Crystal record: Li2AgF4 (Cmmm)

The starting structure is Materials Project mp-760804.

How was it computed?
The geometry is from PBE (420 eV cutoff) under symmetry constraints. Values from the machine-learned potential SevenNet-0 follow a separate relaxation.

Computing times, on virtual CPUs of a shared Intel Xeon (Granite Rapids) server
Method | k-points | One run
PBE | 7×7×11 | 35 s on 1 CPU
r2SCAN | 7×7×11 | 29 s on 1 CPU
SevenNet-0 | n/a | under 1 s on 1 CPU
One run is the wall time to compute the 7-atom cell from scratch, at fixed geometry with those k-points, plus any analysis of its bands, orbitals and charges, which differs between methods.

A machine-learned potential finds that this structure, once disturbed, distorts and gains at least 21 meV per atom. The density of states is a broadened average over interpolated bands, and can be 20% or more from the value at the Fermi level itself. A review of the runs doubts the density of states, as the average over energy may be far from the value at the Fermi level itself, and can even change the other way.

Where are the atoms?
data_Li2AgF4
_symmetry_space_group_name_H-M 'Cmmm'
_symmetry_Int_Tables_number 65
_cell_length_a 6.18
_cell_length_b 8.674
_cell_length_c 3.306
_cell_angle_alpha 90
_cell_angle_beta 90
_cell_angle_gamma 90
loop_
_atom_site_label
_atom_site_fract_x
_atom_site_fract_y
_atom_site_fract_z
Li1 0 0.1529 0
F1 0 0.2609 0.5
F2 0.2219 0 0
Ag1 0 0.5 0.5

What does the calculation predict?
Method | Formation energy (eV/atom) | Volume per atom (Å³) | Density of states at E_F (states/eV per atom)
PBE | −2.112 | 12.66 | 0.67
SevenNet-0 | −2.100 | 12.89 | n/a

It has no band gap in PBE, and the states at the Fermi level are mainly Ag d and F p.

What is known of its stability?
At 0 K, SevenNet-0 finds it unstable, with imaginary vibration at the zone centre (down to 69i cm⁻¹).